Relaxed structures: MoReS4

In MoReS4 at 2 GPa, every Mo atom was replaced by Ti, V, Zr or W. Each began in the structure of MoReS4, and the atoms and the lattice relaxed at 2 GPa within its symmetry.

TiReS4 (P-6m2), at 2 GPa, spin-polarized, relaxed in rev-vdW-DF2 (VASP):
{"group": "P-6m2", "cell": {"a": 3.255, "c": 11.478}, "sites": [["Re", "1d", "1/3", "2/3", 0.5], ["S", "2g", 0, 0, 0.3701], ["S", "2h", "1/3", "2/3", 0.132], ["Ti", "1a", 0, 0, 0]]}

VReS4 (P-6m2), at 2 GPa, relaxed in rev-vdW-DF2 (VASP):
{"group": "P-6m2", "cell": {"a": 3.135, "c": 11.443}, "sites": [["Re", "1d", "1/3", "2/3", 0.5], ["S", "2g", 0, 0, 0.3622], ["S", "2h", "1/3", "2/3", 0.1286], ["V", "1a", 0, 0, 0]]}

ZrReS4 (P-6m2), at 2 GPa, relaxed in rev-vdW-DF2 (VASP):
{"group": "P-6m2", "cell": {"a": 3.372, "c": 11.638}, "sites": [["Re", "1d", "1/3", "2/3", 0.5], ["S", "2g", 0, 0, 0.3767], ["S", "2h", "1/3", "2/3", 0.1395], ["Zr", "1a", 0, 0, 0]]}

WReS4 (P-6m2), at 2 GPa, relaxed in rev-vdW-DF2 (VASP):
{"group": "P-6m2", "cell": {"a": 3.144, "c": 11.972}, "sites": [["Re", "1d", "1/3", "2/3", 0.5], ["S", "2g", 0, 0, 0.3684], ["S", "2h", "1/3", "2/3", 0.1325], ["W", "1a", 0, 0, 0]]}
